Crystal record: Co2As (P4/nmm)

Co2As was built from Fe2As (P4/nmm) by replacing Fe by Co.

Method
PBEsol: plane-wave DFT (GPAW), gave the structure
PET-OMat-S: machine-learned potential, relaxed for itself
r2SCAN: meta-GGA DFT (VASP), at the PBEsol geometry

Computing times, on virtual CPUs of a shared Intel Xeon server
Method | k-points | One run
PBEsol (GPAW) | 11×11×7 | 2.1 min on 8 CPUs
r2SCAN (VASP) | 11×11×7 | not given
PET-OMat-S | n/a | under 1 s on 1 CPU
One run is the wall time to compute the 6-atom cell from scratch, at fixed geometry with those k-points, plus any analysis of its bands, orbitals and charges, which differs between methods.

The density of states is a broadened average over interpolated bands, and can be 20% or more from the value at the Fermi level itself. Bulk Co2As was computed with parallel spins. At its relaxed geometry under PBEsol, the lower of two antiparallel starts ends within 15 meV per magnetic atom, so the true order is left open.

Structure
The crystal is tetragonal (P4/nmm). Its primitive cell in fractional coordinates:
a, b, c = 3.508, 3.508, 5.773 Å; α, β, γ = 90°, 90°, 90°
Co 0 0.5 0.6508
Co 0.5 0 0.3492
Co 0.5 0.5 0
Co 0 0 0
As 0 0.5 0.2615
As 0.5 0 0.7385

Properties
Property | PBEsol | PET-OMat-S | r2SCAN
Formation energy (eV/atom) | −0.147 | −0.118 | n/a
Spin moment per atom (μB) | 0.26 | n/a | 0.42
Volume per atom (Å³) | 11.84 | 12.34 | n/a
Bulk modulus (GPa) | n/a | 159 | n/a
Density of states at E_F (states/eV per atom) | 1.27 | n/a | 0.66

It has no band gap in PBEsol, and the states at the Fermi level are mainly Co d.

Stability
At 0 K, PET-OMat-S finds no imaginary vibration in a supercell of 48 atoms.